GdTmIn (P63/mmc)

GdTmIn was modelled from Tm2In (P63/mmc) by replacing 50% of the Tm by Gd in an ordered pattern.

Method
The geometry is from PBEsol (our DFT code, 420 eV cutoff) under symmetry constraints. Single-point runs followed with the hybrid HSE06 (our DFT code). Values from the machine-learned potential PET-OMat-S follow a separate relaxation.

Computing times, on virtual CPUs of a shared AMD EPYC server
Method | k-points | One run
PBEsol (our DFT code) | 8×8×6 | 1.7 min on 2 CPUs
r2SCAN (VASP) | 8×8×6 | not given
HSE06 (our DFT code) | 7×7×5 | 2.6 min on 16 CPUs
HISS (our DFT code) | 7×7×5 | 2.6 min on 16 CPUs
PET-OMat-S | n/a | under 1 s on 1 CPU
One run is the wall time to compute the 6-atom cell from scratch, at fixed geometry with those k-points, plus any analysis of its bands, orbitals and charges, which differs between methods.

PBEsol: Without U the 4f levels lie too near the Fermi level. HSE06: An open 4f shell can settle in one of several states, which need not be the lowest. HSE06 tends to make a metal's bands too wide and its moments too large, so a GGA is often nearer to measurement. Bulk GdTmIn was computed with parallel spins. At its relaxed geometry under PBEsol, the lower of two antiparallel starts ends within 15 meV per magnetic atom, so the true order is left open.

Properties
Method | Formation energy (eV/atom) | Spin moment per atom (μB) | Volume per atom (Å³) | Bulk modulus (GPa)
PBEsol | −0.455 | 2.72 | 27.39 | n/a
HSE06 | n/a | 2.69 | n/a | n/a
PET-OMat-S | −0.368 | n/a | 28.33 | 50

It has no band gap in PBEsol, and the states at the Fermi level are mainly Tm f. It has none in HSE06 or HISS either. OFR2 in the program VASP has no result, as it failed a test of convergence.

Stability
At 0 K, PET-OMat-S finds no imaginary vibration in a supercell of 48 atoms. Its PBEsol energy of mixing from Tm2In and Gd2In in the P63/mmc structure is −32 meV/atom.

Structure
data_GdTmIn
_symmetry_space_group_name_H-M 'P63/mmc'
_symmetry_Int_Tables_number 194
_cell_length_a 5.325
_cell_length_b 5.325
_cell_length_c 6.691
_cell_angle_alpha 90
_cell_angle_beta 90
_cell_angle_gamma 120
loop_
_atom_site_label
_atom_site_fract_x
_atom_site_fract_y
_atom_site_fract_z
In1 0.6667 0.3333 0.25
Tm1 0 0 0
Gd1 0.3333 0.6667 0.25